Crystal record: Co2Pd2GaSb (P-6m2)

Co2Pd2GaSb was derived from Co2Au2InSb (P-6m2; itself made from Ni2Ge by substitution) by replacing In by Ga, then replacing Au by Pd.

How was it computed?
Structure relaxed by PBEsol in the program VASP. Relaxed separately: the machine-learned potential MACE-MPA-0.

Computing times, on virtual CPUs of a shared Intel Xeon server
Method | k-points | One run
PBEsol (VASP) | 10×10×6 | not given
r2SCAN (VASP) | 10×10×6 | not given
MACE-MPA-0 | n/a | under 1 s on 1 CPU
PBEsol+DMFT (w2dynamics) | 14×14×10 | 18 min on 8 CPUs
One run is the wall time to compute the 6-atom cell from scratch, at fixed geometry with those k-points, plus any analysis of its bands, orbitals and charges, which differs between methods. DMFT's k-points and times are for primitive cells, which can have fewer atoms, and one run covers its bands and all the iterations of its loop.

A machine-learned potential finds that this structure, once disturbed, distorts and gains at least 18 meV per atom. The properties listed below are for a state with no moment on Co. The density of states is a broadened average over interpolated bands, and can be 20% or more from the value at the Fermi level itself.

Where are the atoms?
data_Co2Pd2GaSb
_symmetry_space_group_name_H-M 'P-6m2'
_symmetry_Int_Tables_number 187
_cell_length_a 4.206
_cell_length_b 4.206
_cell_length_c 5.397
_cell_angle_alpha 90
_cell_angle_beta 90
_cell_angle_gamma 120
loop_
_atom_site_label
_atom_site_fract_x
_atom_site_fract_y
_atom_site_fract_z
Co1 0.6667 0.3333 0
Co2 0.3333 0.6667 0.5
Ga1 0.3333 0.6667 0
Sb1 0.6667 0.3333 0.5
Pd1 0 0 0.2446

What does the calculation predict?
Property | PBEsol | MACE-MPA-0
Formation energy (eV/atom) | −0.227 | −0.183
Volume per atom (Å³) | 13.78 | 14.40
Bulk modulus (GPa) | n/a | 152
Density of states at E_F (states/eV per atom) | 0.77 | n/a

It has no band gap in PBEsol, and the states at the Fermi level are mainly Co d and Pd d. Dynamical mean-field theory (PBEsol+DMFT in w2dynamics; U = 7.3 eV and J = 0.88 eV on Co d; U = 5.1 eV and J = 0.7 eV on Pd d; a static U of 2 eV on Sb p) describes the paramagnet at 600 K. Such results depend on U and J, and some true Mott insulators stay metals. The paramagnet is a Fermi liquid. It has a mass enhancement of 1.6 and no large unscreened d moment.

What is known of its stability?
At 0 K, MACE-MPA-0 finds it unstable, with imaginary vibration in a supercell of 48 atoms (down to 61i cm⁻¹).